Relaxed structures: NbO

Films of NbO with (110) faces were cut to different thicknesses. Each has the bulk's composition, and bare surfaces. The in-plane lattice was held at the bulk's, and all atoms relaxed.

The (110) surface of NbO (Pm-3m), 3.9 Å film, relaxed in r2SCAN (VASP):
8
Lattice="4.2166 0 0 0 5.9632 0 0 0 15.9616" pbc="T T F"
Nb 0 0 6.632
O 2.108 2.982 6.671
O 0 1.491 7.981
Nb 2.108 1.491 7.981
O 0 4.472 7.981
Nb 2.108 4.472 7.981
O 2.108 0 9.291
Nb 0 2.982 9.329

The (110) surface of NbO (Pm-3m), 3.9 Å film, relaxed in PBEsol (Quantum ESPRESSO):
8
Lattice="4.1902 0 0 0 5.9259 0 0 0 15.9616" pbc="T T F"
Nb 0 0 6.643
O 2.095 2.963 6.663
O 0 1.481 7.981
Nb 2.095 1.481 7.981
O 0 4.444 7.981
Nb 2.095 4.444 7.981
O 2.095 0 9.299
Nb 0 2.963 9.318

The (110) surface of NbO (Pm-3m), 6.9 Å film, relaxed in r2SCAN (VASP):
14
Lattice="4.2166 0 0 0 5.9632 0 0 0 18.9231" pbc="T T F"
Nb 0 0 6.658
O 2.108 2.982 6.67
Nb 2.108 1.483 7.915
Nb 2.108 4.48 7.915
O 0 1.493 7.976
O 0 4.47 7.976
O 2.108 0 9.462
Nb 0 2.982 9.462
O 0 1.493 10.948
O 0 4.47 10.948
Nb 2.108 1.483 11.008
Nb 2.108 4.48 11.008
Nb 0 0 12.265
O 2.108 2.982 12.253

The (110) surface of NbO (Pm-3m), 9.9 Å film, relaxed in r2SCAN (VASP):
20
Lattice="4.2166 0 0 0 5.9632 0 0 0 21.8847" pbc="T T F"
Nb 0 0 6.655
O 2.108 2.982 6.655
Nb 2.108 1.476 7.883
Nb 2.108 4.488 7.883
O 0 1.51 7.969
O 0 4.453 7.969
O 2.108 0 9.477
Nb 0 2.982 9.471
O 0 1.491 10.942
Nb 2.108 1.491 10.942
O 0 4.472 10.942
Nb 2.108 4.472 10.942
Nb 0 0 12.414
O 2.108 2.982 12.408
O 0 1.471 13.916
O 0 4.492 13.916
Nb 2.108 1.506 14.002
Nb 2.108 4.457 14.002
O 2.108 0 15.23
Nb 0 2.982 15.229
